Relaxed structures: Au2Cu

In Au2Cu, a fraction x of the Cu atoms was replaced by Mn. Every composition used one cell of 12 atoms with 4 of these sites, and the atoms and the lattice relaxed.

Au2Cu (C2/m), relaxed in r2SCAN (our DFT code):
{"group": "C2/m", "cell": {"a": 4.076, "b": 4.083, "c": 5.955, "beta": 109.6}, "sites": [["Au", "4i", 0.1533, 0.5, 0.3087], ["Cu", "2a", 0, 0, 0]]}

Au2Cu (C2/m), relaxed in PBEsol (our DFT code):
{"group": "C2/m", "cell": {"a": 4.035, "b": 4.047, "c": 5.913, "beta": 109.68}, "sites": [["Au", "4i", 0.1547, 0.5, 0.3106], ["Cu", "2a", 0, 0, 0]]}

Au2Cu (C2/m), relaxed in BEEF-vdW (VASP):
{"group": "C2/m", "cell": {"a": 4.202, "b": 4.2, "c": 6.0, "beta": 110.19}, "sites": [["Au", "4i", 0.1539, 0.5, 0.3093], ["Cu", "2a", 0, 0, 0]]}

Au2Cu (C2/m), relaxed in r2SCAN+rVV10 (our DFT code):
{"group": "C2/m", "cell": {"a": 4.056, "b": 4.064, "c": 5.914, "beta": 109.7}, "sites": [["Au", "4i", 0.1537, 0.5, 0.3092], ["Cu", "2a", 0, 0, 0]]}

Au2Cu (C2/m), relaxed in HSE06 (our DFT code):
{"group": "C2/m", "cell": {"a": 4.073, "b": 4.074, "c": 6.028, "beta": 109.33}, "sites": [["Au", "4i", 0.1554, 0.5, 0.3122], ["Cu", "2a", 0, 0, 0]]}

Au2Cu (C2/m), relaxed in HISS (our DFT code):
{"group": "C2/m", "cell": {"a": 4.067, "b": 4.063, "c": 6.034, "beta": 109.3}, "sites": [["Au", "4i", 0.1558, 0.5, 0.3128], ["Cu", "2a", 0, 0, 0]]}

Au2Cu (C2/m), relaxed in vdW-DF-C09 (SIESTA) (doubtful: it relaxed to a cell whose proportions differ from the given one's by over 8%):
{"group": "C2/m", "cell": {"a": 4.202, "b": 4.205, "c": 5.581, "beta": 112.09}, "sites": [["Au", "4i", 0.1549, 0.5, 0.3098], ["Cu", "2a", 0, 0, 0]]}

Au8MnCu3 (C2/m), spin-polarized, relaxed in PBEsol (our DFT code):
{"group": "C2/m", "cell": {"a": 8.072, "b": 8.104, "c": 5.993, "beta": 109.54}, "sites": [["Au", "4i", 0.1703, 0.5, 0.6898], ["Au", "4i", 0.1739, 0, 0.688], ["Au", "8j", 0.0781, 0.2505, 0.3124], ["Cu", "2b", 0, 0.5, 0], ["Cu", "4e", 0.25, 0.25, 0], ["Mn", "2a", 0, 0, 0]]}

Au8MnCu3 (C2/m), spin-polarized, relaxed in HSE06 (our DFT code):
{"group": "C2/m", "cell": {"a": 8.173, "b": 8.208, "c": 6.118, "beta": 109.46}, "sites": [["Au", "4i", 0.1694, 0.5, 0.6891], ["Au", "4i", 0.1733, 0, 0.6838], ["Au", "8j", 0.079, 0.2515, 0.3152], ["Cu", "2b", 0, 0.5, 0], ["Cu", "4e", 0.25, 0.25, 0], ["Mn", "2a", 0, 0, 0]]}

Au8MnCu3 (C2/m), spin-polarized, relaxed in HISS (our DFT code):
{"group": "C2/m", "cell": {"a": 8.171, "b": 8.203, "c": 6.119, "beta": 109.49}, "sites": [["Au", "4i", 0.169, 0.5, 0.6883], ["Au", "4i", 0.173, 0, 0.6824], ["Au", "8j", 0.0793, 0.2519, 0.3161], ["Cu", "2b", 0, 0.5, 0], ["Cu", "4e", 0.25, 0.25, 0], ["Mn", "2a", 0, 0, 0]]}

Au4MnCu (P2/m), spin-polarized, relaxed in r2SCAN (our DFT code) (doubtful: two programs disagree under PBEsol):
{"group": "P2/m", "cell": {"a": 4.1, "b": 4.07, "c": 6.181, "beta": 109.31}, "sites": [["Au", "2m", 0.345, 0, 0.6897], ["Au", "2n", 0.1568, 0.5, 0.3141], ["Cu", "1e", 0.5, 0.5, 0], ["Mn", "1a", 0, 0, 0]]}

Au4MnCu (P2/m), spin-polarized, relaxed in PBEsol (our DFT code) (doubtful: two programs disagree under PBEsol):
{"group": "P2/m", "cell": {"a": 4.052, "b": 4.017, "c": 6.103, "beta": 109.27}, "sites": [["Au", "2m", 0.3446, 0, 0.6887], ["Au", "2n", 0.1569, 0.5, 0.3141], ["Cu", "1e", 0.5, 0.5, 0], ["Mn", "1a", 0, 0, 0]]}

Au4MnCu (P2/m), spin-polarized, relaxed in BEEF-vdW (VASP):
{"group": "P2/m", "cell": {"a": 4.202, "b": 4.161, "c": 6.244, "beta": 109.6}, "sites": [["Au", "2m", 0.3449, 0, 0.6895], ["Au", "2n", 0.1567, 0.5, 0.3135], ["Cu", "1e", 0.5, 0.5, 0], ["Mn", "1a", 0, 0, 0]]}

Au4MnCu (P2/m), spin-polarized, relaxed in r2SCAN+rVV10 (our DFT code):
{"group": "P2/m", "cell": {"a": 4.078, "b": 4.051, "c": 6.139, "beta": 109.36}, "sites": [["Au", "2m", 0.3446, 0, 0.689], ["Au", "2n", 0.1572, 0.5, 0.3148], ["Cu", "1e", 0.5, 0.5, 0], ["Mn", "1a", 0, 0, 0]]}

Au8Mn3Cu (C2/m), spin-polarized, relaxed in PBEsol (our DFT code):
{"group": "C2/m", "cell": {"a": 9.33, "b": 9.338, "c": 4.945, "beta": 118.15}, "sites": [["Au", "4i", 0.1693, 0.5, 0.6903], ["Au", "4i", 0.1714, 0, 0.6719], ["Au", "8j", 0.0798, 0.2531, 0.3191], ["Cu", "2b", 0, 0.5, 0], ["Mn", "2a", 0, 0, 0], ["Mn", "4e", 0.25, 0.25, 0]]}

Au8Mn3Cu (C2/m), spin-polarized, relaxed in HSE06 (our DFT code):
{"group": "C2/m", "cell": {"a": 9.558, "b": 9.565, "c": 5.038, "beta": 118.12}, "sites": [["Au", "4i", 0.1671, 0.5, 0.692], ["Au", "4i", 0.1723, 0, 0.666], ["Au", "8j", 0.08, 0.2556, 0.3197], ["Cu", "2b", 0, 0.5, 0], ["Mn", "2a", 0, 0, 0], ["Mn", "4e", 0.25, 0.25, 0]]}

Au8Mn3Cu (C2/m), spin-polarized, relaxed in HISS (our DFT code):
{"group": "C2/m", "cell": {"a": 9.557, "b": 9.561, "c": 5.057, "beta": 118.08}, "sites": [["Au", "4i", 0.1666, 0.5, 0.6926], ["Au", "4i", 0.1727, 0, 0.6646], ["Au", "8j", 0.0801, 0.2563, 0.3201], ["Cu", "2b", 0, 0.5, 0], ["Mn", "2a", 0, 0, 0], ["Mn", "4e", 0.25, 0.25, 0]]}

Au2Mn (C2/m), spin-polarized, relaxed in r2SCAN (our DFT code):
{"group": "C2/m", "cell": {"a": 4.798, "b": 4.799, "c": 4.971, "beta": 118.69}, "sites": [["Au", "4i", 0.1608, 0.5, 0.3214], ["Mn", "2a", 0, 0, 0]]}

Au2Mn (C2/m), spin-polarized, relaxed in PBEsol (our DFT code):
{"group": "C2/m", "cell": {"a": 4.726, "b": 4.728, "c": 4.901, "beta": 118.77}, "sites": [["Au", "4i", 0.161, 0.5, 0.322], ["Mn", "2a", 0, 0, 0]]}

Au2Mn (C2/m), spin-polarized, relaxed in BEEF-vdW (VASP):
{"group": "C2/m", "cell": {"a": 4.859, "b": 4.858, "c": 5.074, "beta": 118.48}, "sites": [["Au", "4i", 0.16, 0.5, 0.3199], ["Mn", "2a", 0, 0, 0]]}

Au2Mn (C2/m), spin-polarized, relaxed in r2SCAN+rVV10 (our DFT code):
{"group": "C2/m", "cell": {"a": 4.762, "b": 4.763, "c": 4.954, "beta": 118.62}, "sites": [["Au", "4i", 0.1607, 0.5, 0.3214], ["Mn", "2a", 0, 0, 0]]}

Au2Mn (C2/m), spin-polarized, relaxed in HSE06 (our DFT code):
{"group": "C2/m", "cell": {"a": 4.824, "b": 4.83, "c": 5.027, "beta": 118.51}, "sites": [["Au", "4i", 0.1611, 0.5, 0.3219], ["Mn", "2a", 0, 0, 0]]}

Au2Mn (C2/m), spin-polarized, relaxed in HISS (our DFT code):
{"group": "C2/m", "cell": {"a": 4.83, "b": 4.833, "c": 5.049, "beta": 118.52}, "sites": [["Au", "4i", 0.1613, 0.5, 0.3225], ["Mn", "2a", 0, 0, 0]]}
